Relaxed structures: Cd2Sn2SiO8

Hydrostatic pressure was applied to Cd2Sn2SiO8. The atoms and the lattice relaxed at each pressure.

Cd2Sn2SiO8 (C2/m), unstable to distortion according to a learned potential, relaxed in PBEsol (VASP):
{"group": "C2/m", "cell": {"a": 12.518, "b": 3.103, "c": 10.193, "beta": 121.93}, "sites": [["Cd", "4i", 0.229, 0, 0.6349], ["O", "4i", 0.0867, 0, 0.2006], ["O", "4i", 0.0896, 0.5, 0.9882], ["O", "4i", 0.1192, 0, 0.7451], ["O", "4i", 0.1333, 0.5, 0.4549], ["Si", "2a", 0, 0, 0], ["Sn", "4i", 0.0213, 0.5, 0.7544]]}

Cd2Sn2SiO8 (C2/m), at 2.5 GPa, relaxed in r2SCAN (VASP):
{"group": "C2/m", "cell": {"a": 12.62, "b": 3.1, "c": 10.019, "beta": 123.44}, "sites": [["Cd", "4i", 0.2359, 0, 0.6445], ["O", "4i", 0.0852, 0, 0.2041], ["O", "4i", 0.0907, 0.5, 0.9929], ["O", "4i", 0.123, 0, 0.7515], ["O", "4i", 0.1316, 0.5, 0.4618], ["Si", "2a", 0, 0, 0], ["Sn", "4i", 0.0247, 0.5, 0.7534]]}

Cd2Sn2SiO8 (C2/m), at 2.5 GPa, relaxed in PBEsol (VASP):
{"group": "C2/m", "cell": {"a": 12.423, "b": 3.089, "c": 10.129, "beta": 122.75}, "sites": [["Cd", "4i", 0.2318, 0, 0.6375], ["O", "4i", 0.0866, 0, 0.2028], ["O", "4i", 0.0917, 0.5, 0.9918], ["O", "4i", 0.1257, 0, 0.7524], ["O", "4i", 0.131, 0.5, 0.4569], ["Si", "2a", 0, 0, 0], ["Sn", "4i", 0.0252, 0.5, 0.7561]]}

Cd2Sn2SiO8 (C2/m), at 5 GPa, relaxed in r2SCAN (VASP):
{"group": "C2/m", "cell": {"a": 12.587, "b": 3.089, "c": 9.924, "beta": 123.97}, "sites": [["Cd", "4i", 0.2386, 0, 0.6477], ["O", "4i", 0.0842, 0, 0.2062], ["O", "4i", 0.0923, 0.5, 0.9962], ["O", "4i", 0.1273, 0, 0.7568], ["O", "4i", 0.1301, 0.5, 0.4648], ["Si", "2a", 0, 0, 0], ["Sn", "4i", 0.0272, 0.5, 0.7538]]}

Cd2Sn2SiO8 (C2/m), at 5 GPa, relaxed in PBEsol (VASP):
{"group": "C2/m", "cell": {"a": 12.34, "b": 3.076, "c": 10.065, "beta": 123.24}, "sites": [["Cd", "4i", 0.2337, 0, 0.6393], ["O", "4i", 0.0862, 0, 0.2044], ["O", "4i", 0.0934, 0.5, 0.9945], ["O", "4i", 0.1289, 0.5, 0.4586], ["O", "4i", 0.1309, 0, 0.7583], ["Si", "2a", 0, 0, 0], ["Sn", "4i", 0.0281, 0.5, 0.7574]]}

Cd2Sn2SiO8 (C2/m), at 7.5 GPa, relaxed in r2SCAN (VASP):
{"group": "C2/m", "cell": {"a": 12.698, "b": 3.086, "c": 9.729, "beta": 124.85}, "sites": [["Cd", "4i", 0.2438, 0, 0.6563], ["O", "4i", 0.0821, 0, 0.2107], ["O", "4i", 0.0935, 0.5, 0.0012], ["O", "4i", 0.1294, 0.5, 0.4733], ["O", "4i", 0.1308, 0, 0.763], ["Si", "2a", 0, 0, 0], ["Sn", "4i", 0.029, 0.5, 0.7513]]}

Cd2Sn2SiO8 (C2/m), at 7.5 GPa, relaxed in PBEsol (VASP):
{"group": "C2/m", "cell": {"a": 12.297, "b": 3.065, "c": 9.973, "beta": 123.58}, "sites": [["Cd", "4i", 0.2363, 0, 0.6417], ["O", "4i", 0.0855, 0, 0.2062], ["O", "4i", 0.0945, 0.5, 0.9967], ["O", "4i", 0.1272, 0.5, 0.4611], ["O", "4i", 0.135, 0, 0.7629], ["Si", "2a", 0, 0, 0], ["Sn", "4i", 0.0304, 0.5, 0.7576]]}

Cd2Sn2SiO8 (C2/m), at 10 GPa, relaxed in r2SCAN (VASP):
{"group": "C2/m", "cell": {"a": 13.154, "b": 3.078, "c": 9.41, "beta": 127.23}, "sites": [["Cd", "4i", 0.2481, 0, 0.6774], ["O", "4i", 0.0802, 0, 0.2232], ["O", "4i", 0.0936, 0.5, 0.0115], ["O", "4i", 0.1207, 0.5, 0.5006], ["O", "4i", 0.1391, 0, 0.7897], ["Si", "2a", 0, 0, 0], ["Sn", "4i", 0.0308, 0.5, 0.7452]]}

Cd2Sn2SiO8 (C2/m), at 10 GPa, relaxed in PBEsol (VASP):
{"group": "C2/m", "cell": {"a": 13.156, "b": 3.094, "c": 8.83, "beta": 126.4}, "sites": [["Cd", "4i", 0.2457, 0.5, 0.3208], ["O", "4i", 0.0828, 0, 0.2407], ["O", "4i", 0.0903, 0.5, 0.0078], ["O", "4i", 0.1115, 0.5, 0.5304], ["O", "4i", 0.1545, 0, 0.8179], ["Si", "2a", 0, 0, 0], ["Sn", "4i", 0.0417, 0.5, 0.7324]]}
